Tetragonal Ir4Ga3Si from first principles

This crystal was derived from Ir4Ga3Al (P4/mmm) by replacing Al by Si.

We optimised the atoms and lattice with plane-wave PBEsol, keeping the symmetry. For comparison we relaxed it with the hybrid HSE06 and the machine-learned potential PET-OMat-S.

Computing times, on virtual CPUs of a shared AMD EPYC server
Method | k-points | One run
PBEsol | 12×12×3 | 35 s on 1 CPU
r2SCAN | 12×12×3 | 46 s on 1 CPU
HSE06 | 10×10×3 | 35 s on 6 CPUs
PET-OMat-S | n/a | under 1 s on 1 CPU
One run is the wall time to compute the 8-atom cell from scratch, at fixed geometry with those k-points, plus any analysis of its bands, orbitals and charges, which differs between methods.

A machine-learned potential finds that this structure, once disturbed, distorts and gains at least 27 meV per atom. HSE06 tends to make a metal's bands too wide and its moments too large, so a GGA is often nearer to measurement. The density of states is a broadened average over interpolated bands, and can be 20% or more from the value at the Fermi level itself.

data_Ir4Ga3Si
_symmetry_space_group_name_H-M 'P4/mmm'
_symmetry_Int_Tables_number 123
_cell_length_a 2.873
_cell_length_b 2.873
_cell_length_c 13.25
_cell_angle_alpha 90
_cell_angle_beta 90
_cell_angle_gamma 90
loop_
_atom_site_label
_atom_site_fract_x
_atom_site_fract_y
_atom_site_fract_z
Si1 0.5 0.5 0.5
Ga1 0.5 0.5 0
Ga2 0.5 0.5 0.2503
Ir1 0 0 0.1256
Ir2 0 0 0.3887

Formation energy (eV/atom): PBEsol gives −0.435, HSE06 gives −0.580, PET-OMat-S gives −0.402
Volume per atom (Å³): PBEsol gives 13.67, HSE06 gives 13.69, PET-OMat-S gives 14.19
Bulk modulus (GPa): PBEsol gives 242
Density of states at E_F (states/eV per atom): PBEsol gives 0.30, HSE06 gives 0.22
Shear modulus (GPa): PBEsol gives 48
Highest phonon at Γ (cm⁻¹): PBEsol gives 408, PET-OMat-S gives 408

It has no band gap in PBEsol. It has none in HSE06 either.

At 0 K, PBEsol finds no imaginary vibration at the zone centre, though PET-OMat-S finds it unstable against strain.